Crystal record: NbRuPtCu (P4mm)

This crystal was built from NbRuPtAl (P4mm; itself made from RuAl by substitution) by replacing Al by Cu.

How was it computed?
PBEsol: plane-wave DFT (our DFT code), gave the structure
PET-MAD-S 1.6: machine-learned potential, relaxed for itself

Computing times, on virtual CPUs of a shared Intel Xeon (Granite Rapids) server
Method | k-points | One run
PBEsol (our DFT code) | 13×13×5 | 39 s on 1 CPU
r2SCAN (our DFT code) | 13×13×5 | 90 s on 1 CPU
PET-MAD-S 1.6 | n/a | under 1 s on 1 CPU
One run is the wall time to compute the 4-atom cell from scratch, at fixed geometry with those k-points, plus any analysis of its bands, orbitals and charges, which differs between methods.

The cell's proportions changed by 38% as it relaxed. The plasma energy is the unscreened one, from the bands' slopes on the Fermi surface, which was sampled on a fine grid of its own, and not on the k-mesh. It is not the plasmon's energy, which is shifted by transitions between bands. Among metals that have been measured, Drude fits to optical data mostly come within 10% of such values for simple and noble metals. They are up to about 40% lower for transition metals and their compounds, and lower still for strongly correlated ones. The mean over directions is a root mean square. Spin-orbit coupling can matter with Pt: in tests on metals with 5d elements, it lowered the plasma energy by 5% typically and 17% at most. The product ρλ of resistivity and mean free path follows from the Fermi surface alone, which was sampled on a fine grid of its own, and not on the k-mesh. It assumes one mean free path λ for all electrons, and gives neither ρ nor λ by itself. The smaller it is, the less resistivity a thin film's or wire's surfaces add. As a guide to real films it is rough: among metals that have been measured, fits to resistivity against thickness match it for some, and are larger for most, at times tenfold. The mean over directions is a harmonic one. Spin-orbit coupling can matter with Pt: in tests on W and Pt, it raised ρλ by 10 to 25%.

What does the calculation predict?
Formation energy (eV/atom): PBEsol gives −0.292, PET-MAD-S 1.6 gives −0.353
Volume per atom (Å³): PBEsol gives 14.42, PET-MAD-S 1.6 gives 14.75
Drude plasma energy (mean over directions), in eV: PBEsol gives 3.02
Resistivity times mean free path, ρλ (mean over directions), in 10⁻¹⁶ Ω m²: PBEsol gives 26.38

It has no band gap in PBEsol, and the states at the Fermi level are mainly Ru d and Nb d.

What is known of its stability?
At 0 K, PBEsol in the program VASP finds no imaginary vibration at the zone centre, though PET-MAD-S 1.6 finds a vibration that is very soft or unstable.

Where are the atoms?
The crystal is tetragonal (P4mm). Its primitive cell in fractional coordinates:
a, b, c = 3.204, 3.204, 5.62 Å; α, β, γ = 90°, 90°, 90°
Cu 0 0 0.0002
Nb 0 0 0.5096
Ru 0.5 0.5 0.7541
Pt 0.5 0.5 0.236